Cr3CN2 (I4/mmm)

This crystal was built from Ti3CN2 (I4/mmm; itself made from TiN by substitution) by replacing Ti by Cr.

How was it computed?
We optimised the atoms and lattice with plane-wave PBEsol in VASP, keeping the symmetry. For comparison we relaxed it with the machine-learned potential SevenNet-l3i5 and r2SCAN (VASP).

Computing times, on virtual CPUs of a shared Intel Xeon server
Method | k-points | One run
PBEsol (VASP) | 13×13×13 | 3.7 min on 2 CPUs
r2SCAN (VASP) | 13×13×13 | 3.8 min on 4 CPUs
SevenNet-l3i5 | n/a | under 1 s on 1 CPU
One run is the wall time to compute the 6-atom cell from scratch, at fixed geometry with those k-points, plus any analysis of its bands, orbitals and charges, which differs between methods.

A machine-learned potential finds that this structure, once disturbed, distorts and gains at least 17 meV per atom. The formation energy's elemental references include diamond-cubic C. The density of states is a broadened average over interpolated bands, and can be 20% or more from the value at the Fermi level itself. Bulk Cr3CN2 was computed with parallel spins. At its relaxed geometry under PBEsol, the lower of two antiparallel starts ends about 20 meV per magnetic atom lower, so the moment, gap and stability given are not the ground state's.

What does the calculation predict?
Property | Method and value
Formation energy (eV/atom) | PBEsol gives −0.328, SevenNet-l3i5 gives −0.268
Spin moment per atom (μB) | PBEsol gives 0.79, r2SCAN gives 1.27
Volume per atom (Å³) | PBEsol gives 8.33, SevenNet-l3i5 gives 8.97
Density of states at E_F (states/eV per atom) | PBEsol gives 0.77, r2SCAN gives 0.39

It has no band gap in PBEsol, and the states at the Fermi level are mainly Cr d. All-electron LDA in the program FLEUR disagrees on the density of states at E_F, giving 0.99 states/eV per atom.

What is known of its stability?
At 0 K, SevenNet-l3i5 finds it unstable, with imaginary vibration at the zone centre (down to 260i cm⁻¹).

Where are the atoms?
data_Cr3CN2
_symmetry_space_group_name_H-M 'I4/mmm'
_symmetry_Int_Tables_number 139
_cell_length_a 2.857
_cell_length_b 2.857
_cell_length_c 12.248
_cell_angle_alpha 90
_cell_angle_beta 90
_cell_angle_gamma 90
loop_
_atom_site_label
_atom_site_fract_x
_atom_site_fract_y
_atom_site_fract_z
C1 0 0 0.5
N1 0 0 0.1674
Cr1 0 0 0
Cr2 0 0 0.3402